Relaxed structures: Al2Cu

In Al2Cu, every Cu atom was replaced by Mo or Ir. Each began in the structure of Al2Cu, and the atoms and the lattice relaxed within its symmetry.

Al2Cu (I4/mcm), relaxed in LDA (ABINIT):
{"group": "I4/mcm", "cell": {"a": 5.924, "c": 4.78}, "sites": [["Al", "8h", 0.1596, 0.3404, 0.5], ["Cu", "4a", 0, 0, 0.25]]}

Al2Cu (I4/mcm), relaxed in PW91 (SIESTA):
{"group": "I4/mcm", "cell": {"a": 6.079, "c": 4.892}, "sites": [["Al", "8h", 0.1581, 0.3419, 0.5], ["Cu", "4a", 0, 0, 0.25]]}

Al2Mo (P4/mmm), relaxed in PBEsol (VASP):
{"group": "P4/mmm", "cell": {"a": 4.527, "c": 2.742}, "sites": [["Al", "2f", 0, 0.5, 0], ["Mo", "1b", 0, 0, 0.5]]}

Al2Mo (P4/mmm), relaxed in LDA (ABINIT):
{"group": "P4/mmm", "cell": {"a": 4.485, "c": 2.724}, "sites": [["Al", "2f", 0, 0.5, 0], ["Mo", "1b", 0, 0, 0.5]]}

Al2Mo (P4/mmm), relaxed in PW91 (SIESTA):
{"group": "P4/mmm", "cell": {"a": 4.589, "c": 2.766}, "sites": [["Al", "2f", 0, 0.5, 0], ["Mo", "1b", 0, 0, 0.5]]}

Al2Ir (P4/mmm), relaxed in PW91 (SIESTA):
{"group": "P4/mmm", "cell": {"a": 4.311, "c": 2.821}, "sites": [["Al", "2f", 0, 0.5, 0], ["Ir", "1b", 0, 0, 0.5]]}

Al2Mo (I4/mcm), held on the lattice of Al2Cu, relaxed in PBEsol (VASP):
{"group": "I4/mcm", "cell": {"a": 5.996, "c": 4.832}, "sites": [["Al", "8h", 0.1597, 0.3403, 0.5], ["Mo", "4a", 0, 0, 0.25]]}

Al2Mo (I4/mcm), held on the lattice of Al2Cu, relaxed in LDA (ABINIT):
{"group": "I4/mcm", "cell": {"a": 5.924, "c": 4.78}, "sites": [["Al", "8h", 0.1581, 0.3419, 0.5], ["Mo", "4a", 0, 0, 0.25]]}

Al2Mo (I4/mcm), held on the lattice of Al2Cu, relaxed in PW91 (SIESTA):
{"group": "I4/mcm", "cell": {"a": 6.079, "c": 4.891}, "sites": [["Al", "8h", 0.1608, 0.3392, 0.5], ["Mo", "4a", 0, 0, 0.25]]}
